Relaxed structures: Ca2Au3InGa4

In Ca2Au3InGa4, a fraction x of the Ga atoms was replaced by Al. Every composition used one cell of 20 atoms with 8 of these sites, and the atoms and the lattice relaxed.

Ca2Au3InGa4 (P-4m2), relaxed in r2SCAN (VASP):
{"group": "P-4m2", "cell": {"a": 4.299, "c": 11.241}, "sites": [["Au", "1a", 0, 0, 0], ["Au", "2g", 0, 0.5, 0.3692], ["Ca", "2g", 0, 0.5, 0.7431], ["Ga", "1c", 0.5, 0.5, 0.5], ["Ga", "1d", 0, 0, 0.5], ["Ga", "2g", 0, 0.5, 0.1475], ["In", "1b", 0.5, 0.5, 0]]}

Ca2Au3InGa4 (P-4m2), relaxed in PBEsol (VASP):
{"group": "P-4m2", "cell": {"a": 4.259, "c": 11.24}, "sites": [["Au", "1a", 0, 0, 0], ["Au", "2g", 0, 0.5, 0.3682], ["Ca", "2g", 0, 0.5, 0.7435], ["Ga", "1c", 0.5, 0.5, 0.5], ["Ga", "1d", 0, 0, 0.5], ["Ga", "2g", 0, 0.5, 0.1476], ["In", "1b", 0.5, 0.5, 0]]}

Ca4Au6In2AlGa7 (I-42m), relaxed in PBEsol (VASP):
{"group": "I-42m", "cell": {"a": 6.021, "c": 22.464}, "sites": [["Al", "2a", 0, 0, 0], ["Au", "4d", 0, 0.5, 0.25], ["Au", "8i", 0.2472, 0.2472, 0.9346], ["Ca", "8i", 0.2491, 0.2491, 0.6223], ["Ga", "2b", 0, 0, 0.5], ["Ga", "4c", 0, 0.5, 0], ["Ga", "8i", 0.2496, 0.2496, 0.824], ["In", "4e", 0, 0, 0.2501]]}

Ca2Au3InAl2Ga2 (I212121), relaxed in PBEsol (VASP):
{"group": "I2_12_12_1", "cell": {"a": 6.054, "b": 6.056, "c": 22.246}, "sites": [["Al", "4a", 0.2438, 0, 0.75], ["Al", "4c", 0, 0.25, 0.5718], ["Au", "4b", 0.25, 0.4915, 0.5], ["Au", "4c", 0, 0.25, 0.1877], ["Au", "4c", 0, 0.25, 0.6824], ["Ca", "4c", 0, 0.25, 0.3714], ["Ca", "4c", 0, 0.25, 0.8716], ["Ga", "4a", 0.2433, 0.5, 0.75], ["Ga", "4c", 0, 0.25, 0.0759], ["In", "4b", 0.25, 0.0118, 0]]}

Ca4Au6In2Al7Ga (I-42m), relaxed in PBEsol (VASP):
{"group": "I-42m", "cell": {"a": 6.107, "c": 21.916}, "sites": [["Al", "2a", 0, 0, 0], ["Al", "4c", 0, 0.5, 0], ["Al", "8i", 0.2481, 0.2481, 0.1766], ["Au", "4e", 0, 0, 0.2508], ["Au", "8i", 0.2476, 0.2476, 0.0642], ["Ca", "8i", 0.248, 0.248, 0.3788], ["Ga", "2b", 0, 0, 0.5], ["In", "4d", 0, 0.5, 0.25]]}

Ca2Au3InAl4 (P-4m2), relaxed in r2SCAN (VASP):
{"group": "P-4m2", "cell": {"a": 4.348, "c": 10.973}, "sites": [["Al", "1c", 0.5, 0.5, 0.5], ["Al", "1d", 0, 0, 0.5], ["Al", "2g", 0, 0.5, 0.1471], ["Au", "1a", 0, 0, 0], ["Au", "2g", 0, 0.5, 0.3731], ["Ca", "2g", 0, 0.5, 0.7434], ["In", "1b", 0.5, 0.5, 0]]}

Ca2Au3InAl4 (P-4m2), relaxed in PBEsol (VASP):
{"group": "P-4m2", "cell": {"a": 4.317, "c": 10.962}, "sites": [["Al", "1c", 0.5, 0.5, 0.5], ["Al", "1d", 0, 0, 0.5], ["Al", "2g", 0, 0.5, 0.1471], ["Au", "1a", 0, 0, 0], ["Au", "2g", 0, 0.5, 0.3724], ["Ca", "2g", 0, 0.5, 0.7435], ["In", "1b", 0.5, 0.5, 0]]}
